Relaxed structures: Ru

In pure Ru, a fraction x of the Ru atoms was replaced by Ir. Every composition used one cell of 4 atoms, and the atoms and the lattice relaxed.

Ru (Cmcm), relaxed in r2SCAN (our DFT code):
{"group": "Cmcm", "cell": {"a": 2.704, "b": 4.681, "c": 4.263}, "sites": [["Ru", "4c", 0, 0.3336, 0.25]]}

Ru (Cmcm), relaxed in optB86b-vdW (VASP):
{"group": "Cmcm", "cell": {"a": 2.704, "b": 4.68, "c": 4.264}, "sites": [["Ru", "4c", 0, 0.3336, 0.25]]}

Ru (Cmcm), relaxed in TM (VASP):
{"group": "Cmcm", "cell": {"a": 2.704, "b": 4.681, "c": 4.274}, "sites": [["Ru", "4c", 0, 0.3336, 0.25]]}

Ru (Cmcm), relaxed in HSEsol+SOC (our DFT code):
{"group": "Cmcm", "cell": {"a": 2.671, "b": 4.624, "c": 4.2}, "sites": [["Ru", "4c", 0, 0.3338, 0.25]]}

Ru (Cmcm), relaxed in HSE06 (our DFT code):
{"group": "Cmcm", "cell": {"a": 2.686, "b": 4.652, "c": 4.224}, "sites": [["Ru", "4c", 0, 0.3339, 0.25]]}

Ru (Cmcm), relaxed in vdW-DF-C09 (SIESTA):
{"group": "Cmcm", "cell": {"a": 2.699, "b": 4.672, "c": 4.261}, "sites": [["Ru", "4c", 0, 0.3335, 0.25]]}

IrRu3 (Imm2), relaxed in HSEsol+SOC (our DFT code):
{"group": "Imm2", "cell": {"a": 2.676, "b": 8.467, "c": 4.643}, "sites": [["Ir", "2b", 0, 0.5, 0.6668], ["Ru", "2a", 0, 0, 0.6664], ["Ru", "4d", 0, 0.2507, 0.3334]]}

IrRu3 (Imm2), relaxed in vdW-DF-C09 (SIESTA):
{"group": "Imm2", "cell": {"a": 2.705, "b": 8.568, "c": 4.688}, "sites": [["Ir", "2b", 0, 0.5, 0.6669], ["Ru", "2a", 0, 0, 0.6665], ["Ru", "4d", 0, 0.2505, 0.3333]]}

IrRu (C2/m), relaxed in r2SCAN (our DFT code):
{"group": "C2/m", "cell": {"a": 9.826, "b": 2.718, "c": 4.722, "beta": 118.55}, "sites": [["Ir", "4i", 0.1241, 0, 0.7915], ["Ru", "4i", 0.1254, 0.5, 0.292]]}

IrRu (C2/m), relaxed in optB86b-vdW (VASP):
{"group": "C2/m", "cell": {"a": 9.846, "b": 2.724, "c": 4.73, "beta": 118.47}, "sites": [["Ir", "4i", 0.1238, 0, 0.7916], ["Ru", "4i", 0.1257, 0.5, 0.2922]]}

IrRu (C2/m), relaxed in TM (VASP):
{"group": "C2/m", "cell": {"a": 9.826, "b": 2.713, "c": 4.713, "beta": 118.52}, "sites": [["Ir", "4i", 0.1243, 0, 0.7914], ["Ru", "4i", 0.1252, 0.5, 0.2919]]}

IrRu (C2/m), relaxed in HSEsol+SOC (our DFT code):
{"group": "C2/m", "cell": {"a": 9.711, "b": 2.685, "c": 4.666, "beta": 118.56}, "sites": [["Ir", "4i", 0.1236, 0, 0.7916], ["Ru", "4i", 0.1256, 0.5, 0.2918]]}

IrRu (C2/m), relaxed in HSE06 (our DFT code):
{"group": "C2/m", "cell": {"a": 9.754, "b": 2.7, "c": 4.694, "beta": 118.52}, "sites": [["Ir", "4i", 0.1235, 0, 0.7915], ["Ru", "4i", 0.1256, 0.5, 0.2918]]}

IrRu (C2/m), relaxed in vdW-DF-C09 (SIESTA):
{"group": "C2/m", "cell": {"a": 9.8, "b": 2.713, "c": 4.704, "beta": 118.29}, "sites": [["Ir", "4i", 0.1239, 0, 0.7919], ["Ru", "4i", 0.1257, 0.5, 0.2924]]}

Ir3Ru (Imm2), relaxed in r2SCAN (our DFT code):
{"group": "Imm2", "cell": {"a": 2.726, "b": 8.735, "c": 4.722}, "sites": [["Ir", "2a", 0, 0, 0.3334], ["Ir", "4d", 0, 0.2493, 0.6669], ["Ru", "2b", 0, 0.5, 0.3329]]}

Ir3Ru (Imm2), relaxed in HSEsol+SOC (our DFT code):
{"group": "Imm2", "cell": {"a": 2.694, "b": 8.648, "c": 4.667}, "sites": [["Ir", "2a", 0, 0, 0.6665], ["Ir", "4d", 0, 0.2491, 0.3331], ["Ru", "2b", 0, 0.5, 0.6673]]}

Ir3Ru (Imm2), relaxed in vdW-DF-C09 (SIESTA):
{"group": "Imm2", "cell": {"a": 2.722, "b": 8.726, "c": 4.711}, "sites": [["Ir", "2a", 0, 0, 0.3325], ["Ir", "4d", 0, 0.2488, 0.6672], ["Ru", "2b", 0, 0.5, 0.3332]]}

Ir (Cmcm), relaxed in r2SCAN (our DFT code):
{"group": "Cmcm", "cell": {"a": 2.731, "b": 4.723, "c": 4.423}, "sites": [["Ir", "4c", 0, 0.3335, 0.25]]}

Ir (Cmcm), relaxed in optB86b-vdW (VASP):
{"group": "Cmcm", "cell": {"a": 2.742, "b": 4.742, "c": 4.444}, "sites": [["Ir", "4c", 0, 0.3335, 0.25]]}

Ir (Cmcm), relaxed in TM (VASP):
{"group": "Cmcm", "cell": {"a": 2.722, "b": 4.708, "c": 4.415}, "sites": [["Ir", "4c", 0, 0.3334, 0.25]]}

Ir (Cmcm), relaxed in HSEsol+SOC (our DFT code):
{"group": "Cmcm", "cell": {"a": 2.702, "b": 4.671, "c": 4.383}, "sites": [["Ir", "4c", 0, 0.3334, 0.25]]}

Ir (Cmcm), relaxed in HSE06 (our DFT code):
{"group": "Cmcm", "cell": {"a": 2.719, "b": 4.696, "c": 4.395}, "sites": [["Ir", "4c", 0, 0.3336, 0.25]]}

Ir (Cmcm), relaxed in vdW-DF-C09 (SIESTA):
{"group": "Cmcm", "cell": {"a": 2.729, "b": 4.721, "c": 4.425}, "sites": [["Ir", "4c", 0, 0.3335, 0.25]]}
